Tetragonal CsCdIBr2 from first principles

CsCdIBr2 was modelled from CsPbCl3 (Pm-3m) by replacing 33.3% of the Cl by I in an ordered pattern, then replacing Cl by Br, then replacing Pb by Cd.

How was it computed?
Structure relaxed by r2SCAN in the program VASP. Also run on that structure: the hybrid HSE06 (VASP). Relaxed separately: PBE (VASP).

Computing times, on virtual CPUs of a shared server
Method | k-points | One run
r2SCAN (VASP) | 6×6×6 | not given
r2SCAN (GPAW) | 6×6×6 | 1.9 min on 4 CPUs
PBE (VASP) | 6×6×6 | not given
r2SCAN+D3(BJ) (GPAW) | 6×6×6 | 5.2 min on 2 CPUs
HSE06 (VASP) | 3×3×3 | not given
One run is the wall time to compute the 5-atom cell from scratch, at fixed geometry with those k-points, plus any analysis of its bands, orbitals and charges, which differs between methods.

A machine-learned potential finds that this structure, once disturbed, distorts and gains at least 5 meV per atom. The HSE06 k-mesh misses a band edge, which was reached by a step of 0.16 eV along the r2SCAN bands. Spin-orbit coupling is left out of the properties listed below, though the crystal holds I. The formation energy's elemental references include the Br2 molecule and the I2 molecule.

Where are the atoms?
data_CsCdIBr2
_symmetry_space_group_name_H-M 'P4/mmm'
_symmetry_Int_Tables_number 123
_cell_length_a 5.591
_cell_length_b 5.591
_cell_length_c 5.924
_cell_angle_alpha 90
_cell_angle_beta 90
_cell_angle_gamma 90
loop_
_atom_site_label
_atom_site_fract_x
_atom_site_fract_y
_atom_site_fract_z
I1 0.5 0.5 0
Br1 0 0.5 0.5
Cs1 0 0 0
Cd1 0.5 0.5 0.5

What is known of its stability?
At 0 K, PBE finds no imaginary vibration at the zone centre, though the machine-learned potential PET-OMAD-S finds it unstable, with imaginary vibration in a supercell of 40 atoms (down to 28i cm⁻¹).

What does the calculation predict?
Property | r2SCAN | HSE06 | PBE
Band gap (eV) | 0.86 | 1.35 | 0.24
Formation energy (eV/atom) | −1.467 | n/a | −1.231
Volume per atom (Å³) | 37.04 | n/a | 38.38
Bulk modulus (GPa) | n/a | n/a | 22

In r2SCAN the gap is indirect; the valence edge is mainly I p and Br p; the conduction edge is mainly Cd s.